SrSiP (P4/nmm)

This crystal was modelled from SrSnP (P4/nmm) by replacing Sn by Si.

Our DFT code relaxed the cell in PBEsol, with our DFT code's soft PAW datasets, plane waves to 420 eV, Gaussian smearing of 0.1 eV. A copy was also relaxed with the hybrid HSE06 (our DFT code), the machine-learned potential MACE-MPA-0 and r2SCAN (our DFT code).

Computing times, on virtual CPUs of a shared Intel Xeon server
Method | k-points | One run
PBEsol (our DFT code) | 9×9×4 | 65 s on 1 CPU
OFR2 (VASP) | 9×9×4 | not given
r2SCAN (our DFT code) | 9×9×4 | 70 s on 1 CPU
HSE06 (our DFT code) | 7×7×3 | 91 s on 2 CPUs
RPA@r2SCAN (VASP) | n/a | not given
MACE-MPA-0 | n/a | under 1 s on 1 CPU
One run is the wall time to compute the 6-atom cell from scratch, at fixed geometry with those k-points, plus any analysis of its bands, orbitals and charges, which differs between methods. The RPA's time for a cell covers about twenty starts of its program, on the primitive cell and several k-meshes, which count as one run.

A machine-learned potential finds that this structure, once disturbed, distorts and gains at least 105 meV per atom. The formation energy's elemental references include orthorhombic P. HSE06 tends to make a metal's bands too wide and its moments too large, so a GGA is often nearer to measurement. The density of states is a broadened average over interpolated bands, and can be 20% or more from the value at the Fermi level itself.

Method | Formation energy (eV/atom) | Volume per atom (Å³) | Density of states at E_F (states/eV per atom) | Highest phonon at Γ (cm⁻¹)
PBEsol | −0.571 | 24.41 | 0.30 | 517
HSE06 | −0.562 | 25.33 | 0.24 | 544
MACE-MPA-0 | −0.554 | 26.29 | n/a | 489
r2SCAN | −0.652 | 25.55 | 0.29 | 538

It has no band gap in PBEsol, and the states at the Fermi level are mainly Si p and P p. It has none in HSE06 either.

At 0 K, PBEsol finds it unstable, with imaginary vibration at the zone centre (down to 89i cm⁻¹). The RPA's numerical error is about 5 meV per atom in a crystal with a clear gap and 15 in one without, or at times three times that, so it doesn't resolve smaller differences. In RPA@r2SCAN (VASP), at the PBEsol geometry and so with some strain energy, this crystal's formation energy from the elements is −0.612 eV/atom.

The crystal is tetragonal (P4/nmm). Its primitive cell in fractional coordinates:
a, b, c = 4.21, 4.21, 8.264 Å; α, β, γ = 90°, 90°, 90°
P 0.5 0 0.8192
P 0 0.5 0.1808
Sr 0.5 0 0.1875
Sr 0 0.5 0.8125
Si 0.5 0 0.5567
Si 0 0.5 0.4433